Tetragonal ZrAgGe from first principles

This crystal was derived from ZrCuGe (P4/nmm) by replacing Cu by Ag.

How was it computed?
The geometry is from r2SCAN (VASP, 500 eV cutoff) under symmetry constraints. Values from PBEsol (GPAW), the machine-learned potential MACE-MPA-0 and MS2 (GPAW) follow a separate relaxation.

Computing times, on virtual CPUs of a shared Intel Xeon server
Method | k-points | One run
r2SCAN (VASP) | 10×10×6 | not given
PBEsol (GPAW) | 10×10×6 | 78 s on 4 CPUs
MS2 (GPAW) | 10×10×6 | 2.1 min on 8 CPUs
MACE-MPA-0 | n/a | under 1 s on 1 CPU
One run is the wall time to compute the 6-atom cell from scratch, at fixed geometry with those k-points, plus any analysis of its bands, orbitals and charges, which differs between methods.

Optical values are for the mean permittivity over polarisations, from direct transitions, broadened by 0.1 eV or more, and lack excitons, local fields and phonons. They have a k-mesh of their own (20×20×12), which can leave them a few per cent off. Free electrons have Gaussian fillings of 0.2 eV here, and an assumed damping of 0.1 eV. In tests on known metals, the reflectance of orange or red light was typically 5 points off, but up to 30 in coloured ones such as copper and gold. In tests on known crystals, the index and extinction at 193 nm were typically 0.1 off, and at times 0.6. The density of states is a broadened average over interpolated bands, and can be 20% or more from the value at the Fermi level itself.

What does the calculation predict?
Property | r2SCAN | PBEsol | MACE-MPA-0 | MS2
Formation energy (eV/atom) | −0.497 | −0.534 | −0.485 | −0.557
Volume per atom (Å³) | 18.42 | 17.90 | 18.65 | 18.01
Reflectance at 589 nm (%) | 47.2 | 47.5 | n/a | n/a
Refractive index at 589 nm | 3.40 | 3.53 | n/a | n/a
Extinction coefficient at 193 nm | 2.39 | 2.38 | n/a | n/a
Bulk modulus (GPa) | n/a | n/a | 123 | n/a
Density of states at E_F (states/eV per atom) | 0.35 | 0.38 | n/a | 0.37

It has no band gap in r2SCAN, and the states at the Fermi level are mainly Zr d. BLYP in the program VASP disagrees on the formation energy, giving −0.335 eV/atom.

What is known of its stability?
At 0 K, MACE-MPA-0 finds no imaginary vibration in a supercell of 24 atoms.

Where are the atoms?
The crystal is tetragonal (P4/nmm). Its primitive cell in fractional coordinates:
a, b, c = 3.903, 3.903, 7.255 Å; α, β, γ = 90°, 90°, 90°
Ag 0 0 0
Ag 0.5 0.5 0
Ge 0.5 0 0.7338
Ge 0 0.5 0.2662
Zr 0.5 0 0.3567
Zr 0 0.5 0.6433